Monoclinic Ca4Al3GaO10 from first principles

Ca4Al3GaO10 was derived from Ca2Al2O5 (Fmmm) by replacing 25% of the Al by Ga in an ordered pattern.

HSE06: hybrid DFT (our DFT code), gave the structure
r2SCAN: meta-GGA DFT (our DFT code), relaxed for itself
SevenNet-l3i5: machine-learned potential, relaxed for itself

Computing times, on virtual CPUs of a shared AMD EPYC server
Method | k-points | One run
HSE06 (our DFT code) | 3×3×3 | 63 s on 1 CPU
r2SCAN (our DFT code) | 4×4×4 | 55 s on 1 CPU
LAK (VASP) | 4×4×4 | not given
MN15 (VASP) | 3×3×3 | not given
SevenNet-l3i5 | n/a | under 1 s on 1 CPU
One run is the wall time to compute the 18-atom cell from scratch, at fixed geometry with those k-points, plus any analysis of its bands, orbitals and charges, which differs between methods. Semilocal runs correct the energies, forces and stresses of HSE06 (our DFT code) for a coarse k-mesh, and a single run's time leaves them out.

The HSE06 k-mesh is coarse, which can put its gap about 0.05 eV off.

{"space_group": "C2/m (No. 12)", "abc_angstrom": [7.539, 7.785, 8.082], "angles": [90, 117.62, 90], "sites": [["O", "4h", 0, 0.2545, 0.5], ["O", "4g", 0, 0.3397, 0], ["O", "4i", 0.2681, 0, 0.5291], ["O", "4i", 0.1067, 0, 0.7932], ["O", "4i", 0.3249, 0, 0.2179], ["Ga", "2c", 0, 0, 0.5], ["Al", "2d", 0, 0.5, 0.5], ["Al", "4i", 0.327, 0, 0.0034], ["Ca", "8j", 0.1434, 0.2215, 0.286]]}

Method | Band gap (eV) | Formation energy (eV/atom) | Volume per atom (Å³) | Bulk modulus (GPa)
HSE06 | 5.05 | −2.932 | 11.67 | n/a
r2SCAN | 4.06 | −3.110 | 11.65 | n/a
SevenNet-l3i5 | n/a | −2.842 | 12.06 | 122

In HSE06 the gap is direct. MN15 typically makes a semiconductor's gap 1.1 eV too wide. The hybrid MN15 in the program VASP disagrees on the band gap, giving 6.77 eV.

At 0 K, HSE06 finds no imaginary vibration at the zone centre. Its HSE06 energy of mixing from Ca2Al2O5 and Ca2Ga2O5 in the Fmmm structure is +6 meV/atom.